Relaxed structures: LaNiZn2

A uniaxial stress strained LaNiZn2 along [010]. Positive strain is tensile. Indices refer to the conventional cell of the ordered crystal (Cmmm). The atoms and the rest of the lattice relaxed, so that the only stress is the imposed one.

LaNiZn2 (Cmmm), +1.2% uniaxial strain along [010], relaxed in PBEsol (VASP):
{"group": "Cmmm", "cell": {"a": 4.121, "b": 18.408, "c": 3.959}, "sites": [["La", "4i", 0, 0.1383, 0], ["Ni", "4j", 0, 0.4246, 0.5], ["Zn", "2b", 0, 0.5, 0], ["Zn", "2d", 0, 0, 0.5], ["Zn", "4j", 0, 0.2891, 0.5]]}

LaNiZn2 (Cmmm), +2.4% uniaxial strain along [010], relaxed in PBEsol (VASP):
{"group": "Cmmm", "cell": {"a": 4.095, "b": 18.626, "c": 3.946}, "sites": [["La", "4i", 0, 0.1379, 0], ["Ni", "4j", 0, 0.424, 0.5], ["Zn", "2b", 0, 0.5, 0], ["Zn", "2d", 0, 0, 0.5], ["Zn", "4j", 0, 0.289, 0.5]]}

LaNiZn2 (Cmmm), +3.6% uniaxial strain along [010], relaxed in PBEsol (VASP):
{"group": "Cmmm", "cell": {"a": 4.066, "b": 18.844, "c": 3.936}, "sites": [["La", "4i", 0, 0.1375, 0], ["Ni", "4j", 0, 0.4233, 0.5], ["Zn", "2b", 0, 0.5, 0], ["Zn", "2d", 0, 0, 0.5], ["Zn", "4j", 0, 0.2888, 0.5]]}

LaNiZn2 (Cmmm), +3.6% uniaxial strain along [010], other dimensions held, relaxed in PBEsol (VASP):
{"group": "Cmmm", "cell": {"a": 4.145, "b": 18.844, "c": 3.976}, "sites": [["La", "4i", 0, 0.1371, 0], ["Ni", "4j", 0, 0.4246, 0.5], ["Zn", "2b", 0, 0.5, 0], ["Zn", "2d", 0, 0, 0.5], ["Zn", "4j", 0, 0.2893, 0.5]]}
